Computed properties of TaZrSe2 (P-6m2)

TaZrSe2 was modelled from TaPbSe2 (P-6m2) by replacing Pb by Zr.

The geometry is from PBE (VASP, 450 eV cutoff) under symmetry constraints. Values from the machine-learned potential SevenNet-0 follow a separate relaxation.

Computing times, on virtual CPUs of a shared server
Method | k-points | Work | Runs | Total CPU time
PBE (VASP) | 13×13×4 | 3 cells of 4 atoms, relaxed, some with phonons and elastic constants | 67 | 4.2 h
r2SCAN (VASP) | 13×13×4 | 3 cells of 4 atoms, relaxed, with phonons | 26 | 4.4 h
SevenNet-0 | n/a | 3 cells of 4 atoms, relaxed, some with phonons and elastic constants | 66 | 0.5 min
This crystal was computed as one of a series. A total includes any relaxation, mostly from another method's geometry, and further runs for band edges, spin states, other properties or references, whose cells and meshes can differ.

A machine-learned potential finds that this structure, once disturbed, distorts and gains at least 8 meV per atom. The density of states is a broadened average over interpolated bands, and can be 20% or more from the value at the Fermi level itself. The Fermi velocity is from interpolated bands, which at times puts it 10 to 20% too low.

Property | PBE | SevenNet-0
Formation energy (eV/atom) | −0.513 | −0.500
Volume per atom (Å³) | 21.82 | 22.69
Bulk modulus (GPa) | n/a | 80
Density of states at E_F (states/eV per atom) | 1.01 | n/a
Highest phonon at Γ (cm⁻¹) | 281 | 244
Mean Fermi velocity (10⁵ m/s) | 2.5 | n/a

It has no band gap in PBE, and the states at the Fermi level are mainly Zr d and Ta d.

At 0 K, PBE finds a vibration that is very soft or unstable.

The crystal is hexagonal (P-6m2). Its primitive cell in fractional coordinates:
a, b, c = 3.365, 3.365, 8.902 Å; α, β, γ = 90°, 90°, 120°
Se 0.6667 0.3333 0.3059
Se 0.6667 0.3333 0.6941
Ta 0 0 0.5
Zr 0.6667 0.3333 0